Relaxed structures: ZnTiO3

Shear strain was applied to ZnTiO3 between [0001] and [1-100]. The strain is the decrease of the right angle between them, in hundredths of a radian. Only the atoms relaxed in the strained cells.

ZnTiO3 (R3c), +0.75% shear strain between [0001] and [1-100], relaxed in HSE06 (VASP):
{"group": "Cc", "cell": {"a": 8.812, "b": 5.088, "c": 5.421, "beta": 122.38}, "sites": [["O", "4a", 0.0107, 0.0696, 0.3512], ["O", "4a", 0.2046, 0.3752, 0.8514], ["O", "4a", 0.3854, 0.0556, 0.3515], ["Ti", "4a", 0.4714, 0.2497, 0.1621], ["Zn", "4a", 0.2499, 0.25, 0.5002]]}

ZnTiO3 (R3c), +0.75% shear strain between [0001] and [1-100], relaxed in PBEsol (GPAW):
{"group": "Cc", "cell": {"a": 8.793, "b": 5.076, "c": 5.415, "beta": 122.34}, "sites": [["O", "4a", 0.0119, 0.0728, 0.3507], ["O", "4a", 0.2056, 0.3786, 0.8513], ["O", "4a", 0.3831, 0.0559, 0.3512], ["Ti", "4a", 0.4709, 0.2498, 0.1606], ["Zn", "4a", 0.2506, 0.2501, 0.5025]]}

ZnTiO3 (R3c), +0.75% shear strain between [0001] and [1-100], relaxed in r2SCAN (VASP):
{"group": "Cc", "cell": {"a": 8.821, "b": 5.093, "c": 5.426, "beta": 122.38}, "sites": [["O", "4a", 0.012, 0.072, 0.3517], ["O", "4a", 0.2056, 0.378, 0.8521], ["O", "4a", 0.3839, 0.056, 0.3521], ["Ti", "4a", 0.4709, 0.2498, 0.1609], ["Zn", "4a", 0.2496, 0.2501, 0.4994]]}

ZnTiO3 (R3c), +1.5% shear strain between [0001] and [1-100], relaxed in HSE06 (VASP):
{"group": "Cc", "cell": {"a": 8.813, "b": 5.088, "c": 5.403, "beta": 122.07}, "sites": [["O", "4a", 0.0106, 0.0697, 0.3511], ["O", "4a", 0.2043, 0.3752, 0.8515], ["O", "4a", 0.3853, 0.0552, 0.3517], ["Ti", "4a", 0.4722, 0.2494, 0.1622], ["Zn", "4a", 0.2497, 0.2499, 0.4998]]}

ZnTiO3 (R3c), +1.5% shear strain between [0001] and [1-100], relaxed in PBEsol (GPAW):
{"group": "Cc", "cell": {"a": 8.793, "b": 5.076, "c": 5.397, "beta": 122.03}, "sites": [["O", "4a", 0.0117, 0.073, 0.3503], ["O", "4a", 0.2054, 0.3785, 0.8515], ["O", "4a", 0.383, 0.0556, 0.3513], ["Ti", "4a", 0.4716, 0.2495, 0.1606], ["Zn", "4a", 0.2504, 0.2501, 0.5025]]}

ZnTiO3 (R3c), +1.5% shear strain between [0001] and [1-100], relaxed in r2SCAN (VASP):
{"group": "Cc", "cell": {"a": 8.822, "b": 5.093, "c": 5.408, "beta": 122.08}, "sites": [["O", "4a", 0.0119, 0.0722, 0.3512], ["O", "4a", 0.2053, 0.378, 0.8519], ["O", "4a", 0.3837, 0.0559, 0.3521], ["Ti", "4a", 0.4716, 0.2495, 0.1608], ["Zn", "4a", 0.2497, 0.2501, 0.5002]]}

ZnTiO3 (R3c), +2.25% shear strain between [0001] and [1-100], relaxed in HSE06 (VASP):
{"group": "Cc", "cell": {"a": 8.813, "b": 5.088, "c": 5.384, "beta": 121.77}, "sites": [["O", "4a", 0.0105, 0.0699, 0.3509], ["O", "4a", 0.204, 0.3752, 0.8514], ["O", "4a", 0.3853, 0.0549, 0.352], ["Ti", "4a", 0.4728, 0.2492, 0.1622], ["Zn", "4a", 0.2496, 0.2499, 0.4999]]}

ZnTiO3 (R3c), +2.25% shear strain between [0001] and [1-100], relaxed in PBEsol (GPAW):
{"group": "Cc", "cell": {"a": 8.793, "b": 5.076, "c": 5.378, "beta": 121.73}, "sites": [["O", "4a", 0.0116, 0.0732, 0.3499], ["O", "4a", 0.2052, 0.3784, 0.8517], ["O", "4a", 0.3829, 0.0555, 0.3515], ["Ti", "4a", 0.4722, 0.2493, 0.1607], ["Zn", "4a", 0.2502, 0.2502, 0.5026]]}

ZnTiO3 (R3c), +2.25% shear strain between [0001] and [1-100], relaxed in r2SCAN (VASP):
{"group": "Cc", "cell": {"a": 8.822, "b": 5.093, "c": 5.389, "beta": 121.77}, "sites": [["O", "4a", 0.0118, 0.0724, 0.3509], ["O", "4a", 0.205, 0.3779, 0.852], ["O", "4a", 0.3836, 0.0556, 0.3523], ["Ti", "4a", 0.4722, 0.2493, 0.1609], ["Zn", "4a", 0.2496, 0.2502, 0.5002]]}
